Relaxed structures: Fe2Co3Ni3

A uniaxial stress strained Fe2Co3Ni3 along [001]. Positive strain is tensile. The atoms and the rest of the lattice relaxed, so that the only stress is the imposed one.

Fe2Co3Ni3 (P4mm), -0.5% uniaxial strain along [001], spin-polarized, relaxed in PBEsol (VASP):
{"group": "P4mm", "cell": {"a": 3.493, "c": 6.926}, "sites": [["Co", "1b", 0.5, 0.5, 0.0005], ["Co", "2c", 0, 0.5, 0.2504], ["Fe", "1a", 0, 0, 0.0019], ["Fe", "1a", 0, 0, 0.4961], ["Ni", "1b", 0.5, 0.5, 0.4998], ["Ni", "2c", 0, 0.5, 0.7504]]}

Fe2Co3Ni3 (P4mm), +0.5% uniaxial strain along [001], spin-polarized, relaxed in PBEsol (VASP):
{"group": "P4mm", "cell": {"a": 3.48, "c": 6.996}, "sites": [["Co", "1b", 0.5, 0.5, 0.0001], ["Co", "2c", 0, 0.5, 0.2505], ["Fe", "1a", 0, 0, 0.0019], ["Fe", "1a", 0, 0, 0.4963], ["Ni", "1b", 0.5, 0.5, 0.4999], ["Ni", "2c", 0, 0.5, 0.7504]]}

Fe2Co3Ni3 (P4mm), +1% uniaxial strain along [001], spin-polarized, relaxed in PBEsol (VASP):
{"group": "P4mm", "cell": {"a": 3.474, "c": 7.03}, "sites": [["Co", "1b", 0.5, 0.5, 0.9998], ["Co", "2c", 0, 0.5, 0.2506], ["Fe", "1a", 0, 0, 0.0019], ["Fe", "1a", 0, 0, 0.4964], ["Ni", "1b", 0.5, 0.5, 0.4999], ["Ni", "2c", 0, 0.5, 0.7504]]}

Fe2Co3Ni3 (P4mm), +1% uniaxial strain along [001], other dimensions held, spin-polarized, relaxed in PBEsol (VASP):
{"group": "P4mm", "cell": {"a": 3.488, "c": 7.03}, "sites": [["Co", "1b", 0.5, 0.5, 0], ["Co", "2c", 0, 0.5, 0.2506], ["Fe", "1a", 0, 0, 0.0019], ["Fe", "1a", 0, 0, 0.4963], ["Ni", "1b", 0.5, 0.5, 0.4999], ["Ni", "2c", 0, 0.5, 0.7504]]}
